Relaxed structures: Hf6RuIn2

One point defect at a time was put into Hf6RuIn2: Ru-on-Hf antisite (13-fold site); Ru-on-Hf antisite (14-fold site). The perfect cell has 27 atoms. Its lattice was held, and the atoms relaxed.

Hf6RuIn2 (P-62m), relaxed in r2SCAN:
{"group": "P-62m", "cell": {"a": 8.133, "c": 3.333}, "sites": [["Hf", "3f", 0, 0.384, 0], ["Hf", "3g", 0, 0.7462, 0.5], ["In", "2d", "1/3", "2/3", 0.5], ["Ru", "1a", 0, 0, 0]]}

Hf6RuIn2 (P-62m), relaxed in PBEsol:
{"group": "P-62m", "cell": {"a": 8.067, "c": 3.297}, "sites": [["Hf", "3f", 0, 0.6172, 0], ["Hf", "3g", 0, 0.2558, 0.5], ["In", "2d", "1/3", "2/3", 0.5], ["Ru", "1a", 0, 0, 0]]}

A neutral Ru-on-Hf antisite (13-fold site) in Hf6RuIn2 (P-62m), 27-atom cell, relaxed in r2SCAN:
{"group": "Amm2", "cell": {"a": 10.0, "b": 14.086, "c": 8.133}, "sites": [["Hf", "2b", 0.5, 0, 0.2567], ["Hf", "4c", 0.172, 0, 0.2601], ["Hf", "4c", 0.3423, 0, 0.6098], ["Hf", "4d", 0, 0.1871, 0.1843], ["Hf", "4e", 0.5, 0.1247, 0.8717], ["Hf", "8f", 0.163, 0.1212, 0.8641], ["Hf", "8f", 0.3275, 0.1936, 0.1915], ["In", "4e", 0.5, 0.1698, 0.4975], ["In", "8f", 0.1585, 0.1633, 0.5006], ["Ru", "2a", 0, 0, 0.0209], ["Ru", "2a", 0, 0, 0.6461], ["Ru", "4c", 0.3316, 0, 0.0023]]}

A neutral Ru-on-Hf antisite (13-fold site) in Hf6RuIn2 (P-62m), 27-atom cell, relaxed in PBEsol:
{"group": "Amm2", "cell": {"a": 9.892, "b": 13.972, "c": 8.067}, "sites": [["Hf", "2b", 0.5, 0, 0.7417], ["Hf", "4c", 0.1705, 0, 0.739], ["Hf", "4c", 0.341, 0, 0.3885], ["Hf", "4d", 0, 0.1869, 0.8159], ["Hf", "4e", 0.5, 0.1258, 0.129], ["Hf", "8f", 0.1635, 0.1229, 0.1356], ["Hf", "8f", 0.3277, 0.1931, 0.8089], ["In", "4e", 0.5, 0.1695, 0.5022], ["In", "8f", 0.1581, 0.1629, 0.4989], ["Ru", "2a", 0, 0, 0.3574], ["Ru", "2a", 0, 0, 0.9824], ["Ru", "4c", 0.3318, 0, 0.9977]]}

A neutral Ru-on-Hf antisite (14-fold site) in Hf6RuIn2 (P-62m), 27-atom cell, relaxed in r2SCAN:
{"group": "Amm2", "cell": {"a": 10.0, "b": 14.086, "c": 8.133}, "sites": [["Hf", "2b", 0.5, 0, 0.5997], ["Hf", "4c", 0.1574, 0, 0.5837], ["Hf", "4c", 0.3443, 0, 0.2642], ["Hf", "4d", 0, 0.1218, 0.8516], ["Hf", "4e", 0.5, 0.1902, 0.1985], ["Hf", "8f", 0.1549, 0.1662, 0.1909], ["Hf", "8f", 0.3327, 0.1197, 0.8737], ["In", "4d", 0, 0.1794, 0.5024], ["In", "8f", 0.3243, 0.1749, 0.5088], ["Ru", "2a", 0, 0, 0.3045], ["Ru", "2b", 0.5, 0, 0.9968], ["Ru", "4c", 0.1529, 0, 0.0025]]}

A neutral Ru-on-Hf antisite (14-fold site) in Hf6RuIn2 (P-62m), 27-atom cell, relaxed in PBEsol:
{"group": "Amm2", "cell": {"a": 9.892, "b": 13.972, "c": 8.067}, "sites": [["Hf", "2b", 0.5, 0, 0.3984], ["Hf", "4c", 0.1583, 0, 0.4133], ["Hf", "4c", 0.3431, 0, 0.7345], ["Hf", "4d", 0, 0.1233, 0.1493], ["Hf", "4e", 0.5, 0.1895, 0.8018], ["Hf", "8f", 0.1549, 0.1667, 0.8101], ["Hf", "8f", 0.3324, 0.1205, 0.1271], ["In", "4d", 0, 0.1787, 0.4987], ["In", "8f", 0.3244, 0.1751, 0.4915], ["Ru", "2a", 0, 0, 0.6961], ["Ru", "2b", 0.5, 0, 0.0026], ["Ru", "4c", 0.1518, 0, 0.9963]]}
